Relaxed structures: NbNO

In NbNO, every Nb atom was replaced by Sb or Ta. Each began in the structure of NbNO, and the atoms and the lattice relaxed within its symmetry.

SbNO (P21/c), relaxed in PBEsol (VASP):
{"group": "P2_1/c", "cell": {"a": 5.19, "b": 4.742, "c": 5.793, "beta": 90.48}, "sites": [["N", "4e", 0.4213, 0.7373, 0.406], ["O", "4e", 0.0728, 0.227, 0.8872], ["Sb", "4e", 0.266, 0.5044, 0.6685]]}
